Relaxed structures: AlB4N3P2

In AlB4N3P2, every P atom was replaced by As or Sb. Each began in the structure of AlB4N3P2, and the atoms and the lattice relaxed within its symmetry.

AlB4N3As2 (Cm), held on the lattice of AlB4N3P2, relaxed in PBEsol (VASP):
{"group": "Cm", "cell": {"a": 10.296, "b": 2.739, "c": 7.473, "beta": 124.42}, "sites": [["Al", "2a", 0.1243, 0, 0.6941], ["As", "2a", 0.3145, 0.5, 0.974], ["As", "2a", 0.429, 0, 0.3824], ["B", "2a", 0.0276, 0, 0.0205], ["B", "2a", 0.1379, 0.5, 0.3794], ["B", "2a", 0.2753, 0.5, 0.1991], ["B", "2a", 0.3912, 0, 0.6602], ["N", "2a", 0.1121, 0.5, 0.1503], ["N", "2a", 0.2148, 0, 0.5092], ["N", "2a", 0.4734, 0.5, 0.7808]]}
